Computed properties of Ta6WB7 (C2/m)

Ta6WB7 was derived from Ta6WC7 (C2/m; itself made from TaC by substitution) by replacing C by B.

VASP relaxed the cell in r2SCAN, with PBE PAW potentials (B, Ta_pv, W_sv), a 520 eV cutoff, Gaussian smearing of 0.1 eV. A copy was also relaxed with the machine-learned potential MACE-MPA-0.

Computing times, on virtual CPUs of a shared Intel Xeon server
Method | k-points | One run
r2SCAN (VASP) | 8×8×4 | not given
r2SCAN (GPAW) | 8×8×4 | 6.9 min on 8 CPUs
SCAN (GPAW) | 8×8×4 | 6.8 min on 8 CPUs
MACE-MPA-0 | n/a | under 1 s on 1 CPU
One run is the wall time to compute the 14-atom cell from scratch, at fixed geometry with those k-points, plus any analysis of its bands, orbitals and charges, which differs between methods.

The density of states is a broadened average over interpolated bands, and can be 20% or more from the value at the Fermi level itself.

Monoclinic, C2/m (No. 12), with a = 10.199 Å, b = 4.569 Å, c = 7.219 Å, β = 98.1°
B 4i (0.0711, 0, 0.717), 4i (0.3578, 0, 0.572), 4i (0.2122, 0, 0.141), 2b (0, 1/2, 0)
Ta 4i (0.1421, 0, 0.430), 4i (0.4275, 0, 0.284), 4i (0.7135, 0, 0.143)
W 2a (0, 0, 0)

At 0 K, MACE-MPA-0 finds no imaginary vibration in a supercell of 56 atoms.

Formation energy (eV/atom): r2SCAN gives −0.642, MACE-MPA-0 gives −0.618
Volume per atom (Å³): r2SCAN gives 11.89, MACE-MPA-0 gives 11.97
Bulk modulus (GPa): MACE-MPA-0 gives 335
Density of states within 0.4 eV of E_F (states/eV per atom): r2SCAN gives 0.21

It has no band gap in r2SCAN.